Relaxed structures: LiScAuGa

In LiScAuGa, every Ga atom was replaced by Al, In or Tl. Each began in the structure of LiScAuGa, and the atoms and the lattice relaxed within its symmetry.

LiScAuGa (F-43m), relaxed in PBEsol (VASP):
{"group": "F-43m", "cell": {"a": 6.339}, "sites": [["Au", "4b", 0, 0, 0.5], ["Ga", "4d", 0.25, 0.25, 0.75], ["Li", "4a", 0, 0, 0], ["Sc", "4c", 0.25, 0.25, 0.25]]}

LiScAuGa (F-43m), relaxed in LDA (GPAW):
{"group": "F-43m", "cell": {"a": 6.279}, "sites": [["Au", "4b", 0, 0, 0.5], ["Ga", "4d", 0.25, 0.25, 0.75], ["Li", "4a", 0, 0, 0], ["Sc", "4c", 0.25, 0.25, 0.25]]}

LiScAuAl (F-43m), relaxed in LDA (GPAW):
{"group": "F-43m", "cell": {"a": 6.306}, "sites": [["Al", "4d", 0.25, 0.25, 0.75], ["Au", "4b", 0, 0, 0.5], ["Li", "4a", 0, 0, 0], ["Sc", "4c", 0.25, 0.25, 0.25]]}

LiScAuIn (F-43m), relaxed in PBEsol (VASP):
{"group": "F-43m", "cell": {"a": 6.552}, "sites": [["Au", "4b", 0, 0, 0.5], ["In", "4d", 0.25, 0.25, 0.75], ["Li", "4a", 0, 0, 0], ["Sc", "4c", 0.25, 0.25, 0.25]]}

LiScAuIn (F-43m), relaxed in LDA (GPAW):
{"group": "F-43m", "cell": {"a": 6.479}, "sites": [["Au", "4b", 0, 0, 0.5], ["In", "4d", 0.25, 0.25, 0.75], ["Li", "4a", 0, 0, 0], ["Sc", "4c", 0.25, 0.25, 0.25]]}

LiScAuTl (F-43m), relaxed in PBEsol (VASP):
{"group": "F-43m", "cell": {"a": 6.609}, "sites": [["Au", "4b", 0, 0, 0.5], ["Li", "4a", 0, 0, 0], ["Sc", "4c", 0.25, 0.25, 0.25], ["Tl", "4d", 0.25, 0.25, 0.75]]}

LiScAuTl (F-43m), relaxed in LDA (GPAW):
{"group": "F-43m", "cell": {"a": 6.535}, "sites": [["Au", "4b", 0, 0, 0.5], ["Li", "4a", 0, 0, 0], ["Sc", "4c", 0.25, 0.25, 0.25], ["Tl", "4d", 0.25, 0.25, 0.75]]}

LiScAuAl (F-43m), held on the lattice of LiScAuGa, relaxed in r2SCAN (VASP):
{"group": "F-43m", "cell": {"a": 6.38}, "sites": [["Al", "4d", 0.25, 0.25, 0.75], ["Au", "4b", 0, 0, 0.5], ["Li", "4a", 0, 0, 0], ["Sc", "4c", 0.25, 0.25, 0.25]]}

LiScAuAl (F-43m), held on the lattice of LiScAuGa, relaxed in PBEsol (VASP):
{"group": "F-43m", "cell": {"a": 6.339}, "sites": [["Al", "4d", 0.25, 0.25, 0.75], ["Au", "4b", 0, 0, 0.5], ["Li", "4a", 0, 0, 0], ["Sc", "4c", 0.25, 0.25, 0.25]]}

LiScAuAl (F-43m), held on the lattice of LiScAuGa, relaxed in LDA (GPAW):
{"group": "F-43m", "cell": {"a": 6.279}, "sites": [["Al", "4d", 0.25, 0.25, 0.75], ["Au", "4b", 0, 0, 0.5], ["Li", "4a", 0, 0, 0], ["Sc", "4c", 0.25, 0.25, 0.25]]}
